Relaxed structures: Zn2SeS

Biaxial strain was applied to Zn2SeS in the (001) plane. Positive strain is tensile. The atoms and the rest of the lattice relaxed, so that the only stress is the imposed one.

Zn2SeS (P-4m2), relaxed in PBE (SIESTA):
{"group": "P-4m2", "cell": {"a": 3.943, "c": 5.586}, "sites": [["S", "1a", 0, 0, 0], ["Se", "1c", 0.5, 0.5, 0.5], ["Zn", "2g", 0, 0.5, 0.2352]]}

Zn2SeS (P-4m2), -1% biaxial strain in the (001) plane, relaxed in PBEsol (VASP):
{"group": "P-4m2", "cell": {"a": 3.849, "c": 5.563}, "sites": [["S", "1a", 0, 0, 0], ["Se", "1c", 0.5, 0.5, 0.5], ["Zn", "2g", 0, 0.5, 0.2366]]}

Zn2SeS (P-4m2), -1% biaxial strain in the (001) plane, relaxed in PBE+D3(BJ) (GPAW):
{"group": "P-4m2", "cell": {"a": 3.858, "c": 5.577}, "sites": [["S", "1a", 0, 0, 0], ["Se", "1c", 0.5, 0.5, 0.5], ["Zn", "2g", 0, 0.5, 0.2369]]}

Zn2SeS (P-4m2), -1% biaxial strain in the (001) plane, relaxed in PBE (SIESTA):
{"group": "P-4m2", "cell": {"a": 3.903, "c": 5.659}, "sites": [["S", "1a", 0, 0, 0], ["Se", "1c", 0.5, 0.5, 0.5], ["Zn", "2g", 0, 0.5, 0.2352]]}

Zn2SeS (P-4m2), +1% biaxial strain in the (001) plane, relaxed in PBEsol (VASP):
{"group": "P-4m2", "cell": {"a": 3.927, "c": 5.43}, "sites": [["S", "1a", 0, 0, 0], ["Se", "1c", 0.5, 0.5, 0.5], ["Zn", "2g", 0, 0.5, 0.2367]]}

Zn2SeS (P-4m2), +1% biaxial strain in the (001) plane, relaxed in PBE+D3(BJ) (GPAW):
{"group": "P-4m2", "cell": {"a": 3.936, "c": 5.442}, "sites": [["S", "1a", 0, 0, 0], ["Se", "1c", 0.5, 0.5, 0.5], ["Zn", "2g", 0, 0.5, 0.2366]]}

Zn2SeS (P-4m2), +1% biaxial strain in the (001) plane, relaxed in PBE (SIESTA):
{"group": "P-4m2", "cell": {"a": 3.982, "c": 5.514}, "sites": [["S", "1a", 0, 0, 0], ["Se", "1c", 0.5, 0.5, 0.5], ["Zn", "2g", 0, 0.5, 0.235]]}

Zn2SeS (P-4m2), +2% biaxial strain in the (001) plane, relaxed in PBEsol (VASP):
{"group": "P-4m2", "cell": {"a": 3.966, "c": 5.363}, "sites": [["S", "1a", 0, 0, 0], ["Se", "1c", 0.5, 0.5, 0.5], ["Zn", "2g", 0, 0.5, 0.2363]]}

Zn2SeS (P-4m2), +2% biaxial strain in the (001) plane, relaxed in PBE+D3(BJ) (GPAW):
{"group": "P-4m2", "cell": {"a": 3.975, "c": 5.371}, "sites": [["S", "1a", 0, 0, 0], ["Se", "1c", 0.5, 0.5, 0.5], ["Zn", "2g", 0, 0.5, 0.2364]]}

Zn2SeS (P-4m2), +2% biaxial strain in the (001) plane, relaxed in SCAN (VASP):
{"group": "P-4m2", "cell": {"a": 3.971, "c": 5.377}, "sites": [["S", "1a", 0, 0, 0], ["Se", "1c", 0.5, 0.5, 0.5], ["Zn", "2g", 0, 0.5, 0.2353]]}

Zn2SeS (P-4m2), +2% biaxial strain in the (001) plane, relaxed in PBE (SIESTA):
{"group": "P-4m2", "cell": {"a": 4.022, "c": 5.44}, "sites": [["S", "1a", 0, 0, 0], ["Se", "1c", 0.5, 0.5, 0.5], ["Zn", "2g", 0, 0.5, 0.2346]]}

Zn2SeS (P-4m2), +2% biaxial strain in the (001) plane, other dimensions held, relaxed in PBEsol (VASP):
{"group": "P-4m2", "cell": {"a": 3.966, "c": 5.496}, "sites": [["S", "1a", 0, 0, 0], ["Se", "1c", 0.5, 0.5, 0.5], ["Zn", "2g", 0, 0.5, 0.2367]]}

Zn2SeS (P-4m2), +2% biaxial strain in the (001) plane, other dimensions held, relaxed in PBE+D3(BJ) (GPAW):
{"group": "P-4m2", "cell": {"a": 3.975, "c": 5.51}, "sites": [["S", "1a", 0, 0, 0], ["Se", "1c", 0.5, 0.5, 0.5], ["Zn", "2g", 0, 0.5, 0.2369]]}

Zn2SeS (P-4m2), +2% biaxial strain in the (001) plane, other dimensions held, relaxed in PBE (SIESTA):
{"group": "P-4m2", "cell": {"a": 4.022, "c": 5.587}, "sites": [["S", "1a", 0, 0, 0], ["Se", "1c", 0.5, 0.5, 0.5], ["Zn", "2g", 0, 0.5, 0.2347]]}
